Relaxed structures: RbKAu2S2

In RbKAu2S2, one S atom in 8 (6-fold site) was replaced by P or As. All runs used one cell of 24 atoms, in which the atoms and the lattice relaxed.

RbKAu2S2 (Amm2), relaxed in PBEsol (our DFT code):
{"group": "Amm2", "cell": {"a": 6.544, "b": 6.436, "c": 8.038}, "sites": [["Au", "4c", 0.2501, 0, 0.376], ["K", "2b", 0.5, 0, 0.7403], ["Rb", "2a", 0, 0, 0.9988], ["S", "2a", 0, 0, 0.5781], ["S", "2b", 0.5, 0, 0.1741]]}

RbKAu2S2 (Amm2), relaxed in SOGGA (VASP) (doubtful: it relaxed to a cell whose proportions differ from the given one's by over 8%):
{"group": "Amm2", "cell": {"a": 6.374, "b": 6.418, "c": 8.111}, "sites": [["Au", "4c", 0.2497, 0, 0.376], ["K", "2b", 0.5, 0, 0.7385], ["Rb", "2a", 0, 0, 0.9996], ["S", "2a", 0, 0, 0.5809], ["S", "2b", 0.5, 0, 0.1722]]}

RbKAu2S2 (Amm2), relaxed in r2SCAN+D3(BJ) (our DFT code):
{"group": "Amm2", "cell": {"a": 6.491, "b": 6.407, "c": 7.996}, "sites": [["Au", "4c", 0.2507, 0, 0.3757], ["K", "2b", 0.5, 0, 0.7439], ["Rb", "2a", 0, 0, 0.9972], ["S", "2a", 0, 0, 0.5824], ["S", "2b", 0.5, 0, 0.1682]]}

RbKAu2S2 (Amm2), relaxed in HISS (our DFT code):
{"group": "Amm2", "cell": {"a": 6.895, "b": 6.521, "c": 7.943}, "sites": [["Au", "4c", 0.2506, 0, 0.3756], ["K", "2b", 0.5, 0, 0.747], ["Rb", "2a", 0, 0, 0.9948], ["S", "2a", 0, 0, 0.5682], ["S", "2b", 0.5, 0, 0.1821]]}

P substituting for S (6-fold site) in RbKAu2S2 (Amm2), 1 in 8, spin-polarized, relaxed in HSE06 (our DFT code):
{"group": "Fmm2", "cell": {"a": 13.183, "b": 13.962, "c": 15.978}, "sites": [["Au", "8c", 0, 0.1241, 0.4345], ["Au", "8c", 0, 0.1247, 0.9368], ["Au", "16e", 0.2493, 0.1245, 0.1899], ["K", "4a", 0, 0, 0.1207], ["K", "4a", 0, 0, 0.6193], ["K", "8d", 0.2422, 0, 0.8762], ["P", "4a", 0, 0, 0.3401], ["Rb", "8b", 0.25, 0.25, 0.499], ["Rb", "8c", 0, 0.2494, 0.7457], ["S", "4a", 0, 0, 0.8412], ["S", "8b", 0.25, 0.25, 0.2846], ["S", "8c", 0, 0.2496, 0.0317], ["S", "8d", 0.2499, 0, 0.0942]]}

P substituting for S (6-fold site) in RbKAu2S2 (Amm2), 1 in 8, spin-polarized, relaxed in PBEsol (our DFT code):
{"group": "Fmm2", "cell": {"a": 12.927, "b": 13.15, "c": 16.037}, "sites": [["Au", "8c", 0, 0.1244, 0.9366], ["Au", "8c", 0, 0.1257, 0.4342], ["Au", "16e", 0.249, 0.1246, 0.1901], ["K", "4a", 0, 0, 0.1194], ["K", "4a", 0, 0, 0.6159], ["K", "8d", 0.2442, 0, 0.8734], ["P", "4a", 0, 0, 0.3358], ["Rb", "8b", 0.25, 0.25, 0.001], ["Rb", "8c", 0, 0.2481, 0.7475], ["S", "4a", 0, 0, 0.8355], ["S", "8b", 0.25, 0.25, 0.2904], ["S", "8c", 0, 0.2486, 0.0376], ["S", "8d", 0.2497, 0, 0.089]]}

P substituting for S (6-fold site) in RbKAu2S2 (Amm2), 1 in 8, spin-polarized, relaxed in r2SCAN (our DFT code):
{"group": "Fmm2", "cell": {"a": 13.049, "b": 13.385, "c": 16.059}, "sites": [["Au", "8c", 0, 0.124, 0.9361], ["Au", "8c", 0, 0.1256, 0.4349], ["Au", "16e", 0.2492, 0.1245, 0.1899], ["K", "4a", 0, 0, 0.1192], ["K", "4a", 0, 0, 0.6172], ["K", "8d", 0.2435, 0, 0.8741], ["P", "4a", 0, 0, 0.3378], ["Rb", "8b", 0.25, 0.25, 0.0006], ["Rb", "8c", 0, 0.2476, 0.7471], ["S", "4a", 0, 0, 0.8352], ["S", "8b", 0.25, 0.25, 0.2895], ["S", "8c", 0, 0.2476, 0.037], ["S", "8d", 0.2499, 0, 0.0894]]}

P substituting for S (6-fold site) in RbKAu2S2 (Amm2), 1 in 8, spin-polarized, relaxed in SOGGA (VASP) (doubtful: it relaxed to a cell whose proportions differ from the given one's by over 8%):
{"group": "Fmm2", "cell": {"a": 12.81, "b": 12.886, "c": 16.178}, "sites": [["Au", "8d", 0.1249, 0, 0.5631], ["Au", "8d", 0.1264, 0, 0.0664], ["Au", "16e", 0.1247, 0.2488, 0.3098], ["K", "4a", 0, 0, 0.3808], ["K", "4a", 0, 0, 0.8856], ["K", "8c", 0, 0.2446, 0.6273], ["P", "4a", 0, 0, 0.1657], ["Rb", "8b", 0.25, 0.25, 0.4986], ["Rb", "8d", 0.2471, 0, 0.7524], ["S", "4a", 0, 0, 0.6649], ["S", "8b", 0.25, 0.25, 0.2081], ["S", "8c", 0, 0.2495, 0.412], ["S", "8d", 0.2492, 0, 0.4608]]}

P substituting for S (6-fold site) in RbKAu2S2 (Amm2), 1 in 8, spin-polarized, relaxed in r2SCAN+D3(BJ) (our DFT code):
{"group": "Fmm2", "cell": {"a": 12.858, "b": 13.038, "c": 15.992}, "sites": [["Au", "8c", 0, 0.1241, 0.9358], ["Au", "8c", 0, 0.1262, 0.4342], ["Au", "16e", 0.249, 0.1244, 0.1902], ["K", "4a", 0, 0, 0.1193], ["K", "4a", 0, 0, 0.6176], ["K", "8d", 0.2441, 0, 0.8752], ["P", "4a", 0, 0, 0.3346], ["Rb", "8b", 0.25, 0.25, 0.0005], ["Rb", "8c", 0, 0.247, 0.7463], ["S", "4a", 0, 0, 0.8319], ["S", "8b", 0.25, 0.25, 0.2927], ["S", "8c", 0, 0.2475, 0.04], ["S", "8d", 0.2499, 0, 0.0864]]}

P substituting for S (6-fold site) in RbKAu2S2 (Amm2), 1 in 8, spin-polarized, relaxed in HISS (our DFT code):
{"group": "Fmm2", "cell": {"a": 13.118, "b": 13.795, "c": 15.896}, "sites": [["Au", "8c", 0, 0.1245, 0.4343], ["Au", "8c", 0, 0.1247, 0.9362], ["Au", "16e", 0.2492, 0.1245, 0.19], ["K", "4a", 0, 0, 0.1202], ["K", "4a", 0, 0, 0.6197], ["K", "8d", 0.2422, 0, 0.877], ["P", "4a", 0, 0, 0.3385], ["Rb", "8b", 0.25, 0.25, 0.4994], ["Rb", "8c", 0, 0.2488, 0.7455], ["S", "4a", 0, 0, 0.8394], ["S", "8b", 0.25, 0.25, 0.286], ["S", "8c", 0, 0.2493, 0.0328], ["S", "8d", 0.2498, 0, 0.093]]}

As substituting for S (6-fold site) in RbKAu2S2 (Amm2), 1 in 8, spin-polarized, relaxed in HSE06 (our DFT code):
{"group": "Fmm2", "cell": {"a": 13.212, "b": 13.956, "c": 16.054}, "sites": [["As", "4a", 0, 0, 0.337], ["Au", "8c", 0, 0.1231, 0.9355], ["Au", "8c", 0, 0.1288, 0.4366], ["Au", "16e", 0.2491, 0.1245, 0.1905], ["K", "4a", 0, 0, 0.1174], ["K", "4a", 0, 0, 0.6175], ["K", "8d", 0.2393, 0, 0.8765], ["Rb", "8b", 0.25, 0.25, 0.5], ["Rb", "8c", 0, 0.2482, 0.7455], ["S", "4a", 0, 0, 0.8385], ["S", "8b", 0.25, 0.25, 0.2849], ["S", "8c", 0, 0.245, 0.033], ["S", "8d", 0.2499, 0, 0.595]]}

As substituting for S (6-fold site) in RbKAu2S2 (Amm2), 1 in 8, spin-polarized, relaxed in PBEsol (our DFT code):
{"group": "Fmm2", "cell": {"a": 12.941, "b": 13.142, "c": 16.118}, "sites": [["As", "4a", 0, 0, 0.3296], ["Au", "8c", 0, 0.1242, 0.9362], ["Au", "8c", 0, 0.1293, 0.4342], ["Au", "16e", 0.2482, 0.1244, 0.1913], ["K", "4a", 0, 0, 0.1162], ["K", "4a", 0, 0, 0.6127], ["K", "8d", 0.2418, 0, 0.8746], ["Rb", "8b", 0.25, 0.25, 0.0023], ["Rb", "8c", 0, 0.2448, 0.7467], ["S", "4a", 0, 0, 0.8352], ["S", "8b", 0.25, 0.25, 0.2912], ["S", "8c", 0, 0.2469, 0.0382], ["S", "8d", 0.2496, 0, 0.0904]]}

As substituting for S (6-fold site) in RbKAu2S2 (Amm2), 1 in 8, spin-polarized, relaxed in r2SCAN (our DFT code):
{"group": "Fmm2", "cell": {"a": 13.07, "b": 13.411, "c": 16.113}, "sites": [["As", "4a", 0, 0, 0.3333], ["Au", "8c", 0, 0.123, 0.9355], ["Au", "8c", 0, 0.1296, 0.4361], ["Au", "16e", 0.2489, 0.1244, 0.1907], ["K", "4a", 0, 0, 0.1163], ["K", "4a", 0, 0, 0.6152], ["K", "8d", 0.2411, 0, 0.8749], ["Rb", "8b", 0.25, 0.25, 0.0014], ["Rb", "8c", 0, 0.2456, 0.7466], ["S", "4a", 0, 0, 0.834], ["S", "8b", 0.25, 0.25, 0.2897], ["S", "8c", 0, 0.2443, 0.0377], ["S", "8d", 0.25, 0, 0.5906]]}

As substituting for S (6-fold site) in RbKAu2S2 (Amm2), 1 in 8, spin-polarized, relaxed in SOGGA (VASP) (doubtful: it relaxed to a cell whose proportions differ from the given one's by over 8%):
{"group": "Fmm2", "cell": {"a": 12.821, "b": 12.897, "c": 16.251}, "sites": [["As", "4a", 0, 0, 0.1728], ["Au", "8d", 0.1251, 0, 0.5633], ["Au", "8d", 0.1295, 0, 0.0669], ["Au", "16e", 0.1245, 0.2479, 0.3084], ["K", "4a", 0, 0, 0.384], ["K", "4a", 0, 0, 0.8889], ["K", "8c", 0, 0.2423, 0.626], ["Rb", "8b", 0.25, 0.25, 0.4971], ["Rb", "8d", 0.2433, 0, 0.7534], ["S", "4a", 0, 0, 0.6645], ["S", "8b", 0.25, 0.25, 0.2073], ["S", "8c", 0, 0.2493, 0.4103], ["S", "8d", 0.2484, 0, 0.4606]]}

As substituting for S (6-fold site) in RbKAu2S2 (Amm2), 1 in 8, spin-polarized, relaxed in r2SCAN+D3(BJ) (our DFT code):
{"group": "Fmm2", "cell": {"a": 12.877, "b": 13.058, "c": 16.043}, "sites": [["As", "4a", 0, 0, 0.329], ["Au", "8c", 0, 0.1236, 0.9353], ["Au", "8c", 0, 0.1296, 0.4349], ["Au", "16e", 0.2485, 0.1242, 0.1911], ["K", "4a", 0, 0, 0.1162], ["K", "4a", 0, 0, 0.6155], ["K", "8d", 0.2422, 0, 0.8764], ["Rb", "8b", 0.25, 0.25, 0.0014], ["Rb", "8c", 0, 0.2442, 0.7457], ["S", "4a", 0, 0, 0.8314], ["S", "8b", 0.25, 0.25, 0.2931], ["S", "8c", 0, 0.2452, 0.0405], ["S", "8d", 0.25, 0, 0.0876]]}

As substituting for S (6-fold site) in RbKAu2S2 (Amm2), 1 in 8, spin-polarized, relaxed in HISS (our DFT code):
{"group": "Fmm2", "cell": {"a": 13.142, "b": 13.804, "c": 15.961}, "sites": [["As", "4a", 0, 0, 0.3354], ["Au", "8c", 0, 0.1232, 0.935], ["Au", "8c", 0, 0.129, 0.4362], ["Au", "16e", 0.2489, 0.1244, 0.1907], ["K", "4a", 0, 0, 0.1171], ["K", "4a", 0, 0, 0.6179], ["K", "8d", 0.2396, 0, 0.8776], ["Rb", "8b", 0.25, 0.25, 0.0003], ["Rb", "8c", 0, 0.2475, 0.7452], ["S", "4a", 0, 0, 0.837], ["S", "8b", 0.25, 0.25, 0.2862], ["S", "8c", 0, 0.2448, 0.0338], ["S", "8d", 0.25, 0, 0.594]]}
